Crystal record: Mg4Pd2GaAl (P-62m)

Mg4Pd2GaAl was derived from Mg4Pd2GaAl (P-6m2) by rearranging the Al and Ga atoms into a pattern of space group P-62m.

r2SCAN: meta-GGA DFT (VASP), gave the structure
PET-MAD-S 1.6: machine-learned potential, relaxed for itself

Computing times, on virtual CPUs of a shared Intel Xeon server
Method | k-points | One run
r2SCAN (VASP) | 5×5×4 | 2.9 min on 8 CPUs
MS-B86bl (VASP) | 5×5×4 | 4.5 min on 4 CPUs
TPSS (VASP) | 5×5×4 | 5.9 min on 4 CPUs
PET-MAD-S 1.6 | n/a | under 1 s on 1 CPU
One run is the wall time to compute the 24-atom cell from scratch, at fixed geometry with those k-points, plus any analysis of its bands, orbitals and charges, which differs between methods.

A machine-learned potential finds that this structure, once disturbed, distorts and gains at least 7 meV per atom. The density of states is a broadened average over interpolated bands, and can be 20% or more from the value at the Fermi level itself. The k-mesh alone can make changes of about 3% in the density of states, so its trend here is hardly resolved. A review of the runs doubts the density of states, as the k-mesh, or the interpolation on it, may be too coarse.

Formation energy (eV/atom): r2SCAN gives −0.521, PET-MAD-S 1.6 gives −0.503
Volume per atom (Å³): r2SCAN gives 17.89, PET-MAD-S 1.6 gives 17.85
Bulk modulus (GPa): PET-MAD-S 1.6 gives 80
Density of states within 0.4 eV of E_F (states/eV per atom): r2SCAN gives 0.27

It has no band gap in r2SCAN. With 6×6×5 k-points in place of 5×5×4, r2SCAN gives a density of states within 0.4 eV of E_F of 0.33 states/eV per atom.

At 0 K, PET-MAD-S 1.6 finds it unstable, with imaginary vibration at the zone centre (down to 45i cm⁻¹).

The crystal is hexagonal (P-62m). Its primitive cell in POSCAR format:
Mg4Pd2GaAl
1.0
0 7.5922 0
-6.5751 -3.7961 0
0 0 8.5989
Mg Al Ga Pd
12 3 3 6
Direct
0.9933 0 0.3323
0.34 0.6734 0.3323
0.6667 0.3266 0.3323
0.9933 0 0.6677
0.34 0.6734 0.6677
0.6667 0.3266 0.6677
0.3269 0 0.1676
0.6667 0.6602 0.1676
0.0065 0.3398 0.1676
0.3269 0 0.8324
0.6667 0.6602 0.8324
0.0065 0.3398 0.8324
0 0.6667 0.5
0.3333 0.3333 0.5
0.6667 0 0
0.6667 0 0.5
0 0.6667 0
0.3333 0.3333 0
0.9956 0 0
0.3377 0.671 0
0.6667 0.329 0
0.3289 0 0.5
0.6667 0.6622 0.5
0.0044 0.3378 0.5